Relaxed structures: FeBO3

One point defect at a time was put into FeBO3: O vacancy; Fe vacancy; B interstitial. The perfect cell has 40 atoms. Its lattice was held, and the atoms relaxed.

FeBO3 (R-3c), spin-polarized, relaxed in PBEsol (VASP):
{"group": "R-3c", "cell": {"a": 4.612, "c": 14.323}, "sites": [["B", "6a", 0, 0, 0.25], ["Fe", "6b", 0, 0, 0], ["O", "18e", 0, 0.2999, 0.25]]}

A neutral O vacancy in FeBO3 (R-3c), 40-atom cell, spin-polarized, relaxed in PBEsol (VASP):
39
Lattice="0 -5.3259 -4.7744 -4.6123 2.6629 -4.7744 4.6123 2.6629 -4.7744" pbc="T T T"
O 0.718 -1.194 -10.801
B 0.013 0.002 -10.772
O 0.737 1.188 -10.764
O -1.367 -0.007 -10.742
Fe 4.345 -2.646 -9.566
Fe -2.301 1.319 -9.555
Fe 2.284 1.21 -9.465
O -2.88 -2.591 -8.762
B -2.219 -1.334 -8.465
O 1.667 -2.565 -8.377
O -0.864 -1.37 -8.371
O 1.637 -0.194 -8.35
O -0.679 1.43 -8.358
B 0.011 2.631 -8.372
O 1.395 2.619 -8.397
B 2.351 -1.375 -8.313
O 3.722 -1.325 -8.308
O -2.937 -0.196 -8.293
O -0.683 3.828 -8.347
Fe 0.067 -0.018 -7.261
Fe 2.327 3.94 -7.168
Fe -2.303 3.962 -7.194
Fe -4.521 0.047 -7.106
O 0.639 -3.841 -6.009
O -1.419 -2.611 -6.019
B -0.027 -2.638 -6.003
O 0.646 -1.429 -5.981
O 3.014 0.108 -5.982
O 0.894 1.262 -6.01
B 2.27 1.255 -6.018
O -1.531 2.52 -5.968
O 2.931 2.48 -6.04
O -3.666 1.4 -5.806
B -2.629 2.111 -5.309
Fe 0.096 2.65 -4.812
O -0.723 1.144 -3.696
O -0.68 -1.238 -3.598
B -0.002 -0.032 -3.627
O 1.378 -0.033 -3.583

A neutral Fe vacancy in FeBO3 (R-3c), 40-atom cell, spin-polarized, relaxed in PBEsol (VASP):
{"group": "R-3", "cell": {"a": 9.225, "c": 14.323}, "sites": [["B", "6c", 0, 0, 0.2481], ["B", "18f", 0.0007, 0.5068, 0.7543], ["Fe", "3b", 0, 0, 0.5], ["Fe", "9d", 0, 0.5, 0.5], ["Fe", "9e", 0, 0.5, 0], ["O", "18f", 0.0029, 0.8512, 0.7492], ["O", "18f", 0.0068, 0.3602, 0.7474], ["O", "18f", 0.0087, 0.8185, 0.1011], ["O", "18f", 0.0127, 0.1799, 0.584]]}

A neutral B interstitial in FeBO3 (R-3c), 40-atom cell, spin-polarized, relaxed in PBEsol (VASP):
41
Lattice="0 -5.3259 -4.7744 -4.6123 2.6629 -4.7744 4.6123 2.6629 -4.7744" pbc="T T T"
Fe -2.295 -1.341 -11.893
O 0.753 -1.236 -10.763
B 0.106 -0.044 -10.77
O -1.255 0.051 -10.78
O 0.912 1.147 -10.824
Fe -2.265 1.341 -9.59
O -2.989 -2.53 -8.451
B -2.293 -1.341 -8.498
O -0.915 -1.35 -8.452
O -2.974 -0.143 -8.451
Fe 2.319 1.324 -8.504
O 1.623 -2.625 -8.372
B 2.316 -1.458 -8.374
O 3.679 -1.334 -8.411
O 1.553 -0.299 -8.363
O -0.66 1.473 -8.409
B -0.088 2.717 -8.373
O 1.297 2.8 -8.364
O -0.752 3.9 -8.37
Fe -0.004 -0.02 -7.228
O 0.598 -3.799 -6.006
B -0.003 -2.574 -5.996
O -1.437 -2.471 -6.05
O 0.707 -1.417 -5.989
O -1.741 -0.033 -6.049
O 3.033 0.136 -6.003
O -3.726 1.297 -5.989
B -2.369 1.26 -5.996
O 0.934 1.299 -6.005
B 2.319 1.323 -5.955
O -1.609 2.394 -6.006
O 2.991 2.534 -6.003
B -2.293 -1.34 -5.81
Fe 0.016 2.621 -4.816
O -0.505 -1.194 -3.588
B 0.118 0.046 -3.601
O 1.475 0.027 -3.599
O -0.671 1.165 -3.636
Fe 0.031 -2.681 -2.453
Fe -2.293 1.342 -2.453
Fe -0.017 0.005 -0.04
